Tetragonal Li3RhO4 from first principles

Li3RhO4 was modelled from Cs3IrO4 (I4/mmm) by replacing Ir by Rh, then replacing Cs by Li.

We optimised the atoms and lattice with plane-wave r2SCAN in VASP, keeping the symmetry. We then ran the hybrid HSE06 (VASP) on the result. For comparison we relaxed it with PBEsol (Quantum ESPRESSO).

Computing times, on virtual CPUs of a shared Intel Xeon server
Method | k-points | One run
r2SCAN (VASP) | 10×10×10 | not given
PBEsol (Quantum ESPRESSO) | 10×10×10 | 2.7 min on 8 CPUs
HSE06 (VASP) | 8×8×8 | not given
PBEsol+DMFT (w2dynamics) | 8×8×8 | not given
One run is the wall time to compute the 8-atom cell from scratch, at fixed geometry with those k-points, plus any analysis of its bands, orbitals and charges, which differs between methods. HSE06 (VASP) takes its exact exchange from every second k-point along each axis. DMFT's k-points and times are for primitive cells, which can have fewer atoms, and one run covers its bands and all the iterations of its loop.

A machine-learned potential finds that this structure, once disturbed, distorts and gains at least 173 meV per atom. r2SCAN tends to overstate a metal's moments. HSE06 tends to make a metal's bands too wide and its moments too large, so a GGA is often nearer to measurement. The density of states is a broadened average over interpolated bands, and can be 20% or more from the value at the Fermi level itself. Bulk Li3RhO4 was computed with parallel spins. At its relaxed geometry under PBEsol, one antiparallel start ends about 25 meV per magnetic atom higher, and no other order was tried. That test may not hold for r2SCAN, which finds much larger moments.

The crystal is tetragonal (I4/mmm). Its primitive cell in fractional coordinates:
a, b, c = 4.737, 4.737, 4.737 Å; α, β, γ = 111.65°, 111.65°, 105.19°
O 0.2549 0.2549 0.5099
O 0.7451 0.7451 0.4901
O 0.2549 0.7451 0
O 0.7451 0.2549 0
Li 0 0 0
Li 0.75 0.25 0.5
Li 0.25 0.75 0.5
Rh 0.5 0.5 0

Formation energy (eV/atom): r2SCAN gives −1.281, PBEsol gives −1.161
Spin moment per atom (μB): r2SCAN gives 0.27, HSE06 gives 0.27, PBEsol gives 0.25
Volume per atom (Å³): r2SCAN gives 10.19, PBEsol gives 10.15
Density of states at E_F (states/eV per atom): r2SCAN gives 0.49, HSE06 gives 0.08, PBEsol gives 0.56

It has no band gap in r2SCAN, and the states at the Fermi level are mainly O p and Rh d. It has none in HSE06 either. The machine-learned potential MACE-MPA-0 disagrees on the volume per atom, giving 11.16 Å³. Dynamical mean-field theory (PBEsol+DMFT in w2dynamics; U = 4.5 eV and J = 0.67 eV on Rh d; a static U of 8 eV on O p) describes the paramagnet at 600 K. Such results depend on U and J, and some true Mott insulators stay metals. The paramagnet is a metal whose quasiparticles are damped, so its mass enhancement is rough. It has a mass enhancement of 1.4 and no large unscreened d moment.

At 0 K, the machine-learned potential MACE-MPA-0 finds it unstable, with imaginary vibration at the zone centre (down to 182i cm⁻¹).